Relaxed structures: Ca2LaTaO6

In Ca2LaTaO6, every Ca atom was replaced by Mg, Sr or Pb. Each began in the structure of Ca2LaTaO6, and the atoms and the lattice relaxed within its symmetry.

Mg2LaTaO6 (R-3), relaxed in CAM-B3LYP:
{"group": "R-3", "cell": {"a": 5.569, "c": 14.35}, "sites": [["La", "3a", 0, 0, 0], ["Mg", "6c", 0, 0, 0.2955], ["O", "18f", 0.0276, 0.7318, 0.4146], ["Ta", "3b", 0, 0, 0.5]]}

Sr2LaTaO6 (R-3), relaxed in r2SCAN+rVV10:
{"group": "R-3", "cell": {"a": 6.051, "c": 14.283}, "sites": [["La", "3a", 0, 0, 0], ["O", "18f", 0.0422, 0.4285, 0.2479], ["Sr", "6c", 0, 0, 0.2625], ["Ta", "3b", 0, 0, 0.5]]}

Sr2LaTaO6 (R-3), relaxed in CAM-B3LYP:
{"group": "R-3", "cell": {"a": 6.067, "c": 14.429}, "sites": [["La", "3a", 0, 0, 0], ["O", "18f", 0.0432, 0.4296, 0.2476], ["Sr", "6c", 0, 0, 0.2644], ["Ta", "3b", 0, 0, 0.5]]}

Pb2LaTaO6 (R-3), unstable to distortion according to a learned potential, relaxed in r2SCAN+rVV10:
{"group": "R-3", "cell": {"a": 6.185, "c": 13.884}, "sites": [["La", "3a", 0, 0, 0], ["O", "18f", 0.0527, 0.2796, 0.5869], ["Pb", "6c", 0, 0, 0.27], ["Ta", "3b", 0, 0, 0.5]]}

Pb2LaTaO6 (R-3), unstable to distortion according to a learned potential, relaxed in CAM-B3LYP:
{"group": "R-3", "cell": {"a": 6.23, "c": 14.078}, "sites": [["La", "3a", 0, 0, 0], ["O", "18f", 0.055, 0.4468, 0.2536], ["Pb", "6c", 0, 0, 0.2752], ["Ta", "3b", 0, 0, 0.5]]}

Sr2LaTaO6 (R-3), held on the lattice of Ca2LaTaO6, relaxed in r2SCAN+rVV10:
{"group": "R-3", "cell": {"a": 5.914, "c": 14.187}, "sites": [["La", "3a", 0, 0, 0], ["O", "18f", 0.039, 0.4246, 0.2473], ["Sr", "6c", 0, 0, 0.2593], ["Ta", "3b", 0, 0, 0.5]]}

Sr2LaTaO6 (R-3), held on the lattice of Ca2LaTaO6, relaxed in CAM-B3LYP:
{"group": "R-3", "cell": {"a": 5.926, "c": 14.341}, "sites": [["La", "3a", 0, 0, 0], ["O", "18f", 0.0395, 0.4255, 0.2469], ["Sr", "6c", 0, 0, 0.2606], ["Ta", "3b", 0, 0, 0.5]]}
